Crystal record: InLiS (Pma2)

InLiS was built from InCuO (Pma2; itself made from Cu2O by substitution) by replacing O by S, then replacing Cu by Li.

Method
We optimised the atoms and lattice with plane-wave rVV10 in the DFT code, keeping the symmetry.

Computing times, on virtual CPUs of a shared Intel Xeon (Granite Rapids) server
Method | k-points | One run
rVV10 | 5×8×3 | 1.9 min on 1 CPU
One run is the wall time to compute the 12-atom cell from scratch, at fixed geometry with those k-points, plus any analysis of its bands, orbitals and charges, which differs between methods.

An atom moved by 1.3 Å as the cell relaxed, so its bonds may not be those that it was built with. The cell's proportions changed by 29% as it relaxed. A machine-learned potential finds that this structure, once disturbed, distorts and gains at least 87 meV per atom. The density of states is a broadened average over interpolated bands, and can be 20% or more from the value at the Fermi level itself. The formation energy's elemental references include the S8 molecule. The geometry comes from the rVV10 functional, which tends to make lattice constants too large, by up to about 3%.

Structure
The crystal is orthorhombic (Pma2). Its primitive cell in POSCAR format:
InLiS
1.0
7.5303 0 0
0 3.5157 0
0 0 10.0141
S Li In
4 4 4
Direct
0.75 0.4985 0.4099
0.75 0.5054 0.0438
0.25 0.4946 0.0438
0.25 0.5015 0.4099
0.75 0.0008 0.2278
0.5 0 0.0155
0 0 0.0155
0.25 0.9992 0.2278
0 0 0.5327
0.5 0 0.5327
0.75 0.5047 0.7702
0.25 0.4953 0.7702

Properties
Property | rVV10
Formation energy (eV/atom) | −0.733
Volume per atom (Å³) | 22.09
Density of states within 0.4 eV of E_F (states/eV per atom) | 0.24

It has no band gap in rVV10, and the states at the Fermi level are mainly S p, In s and In p.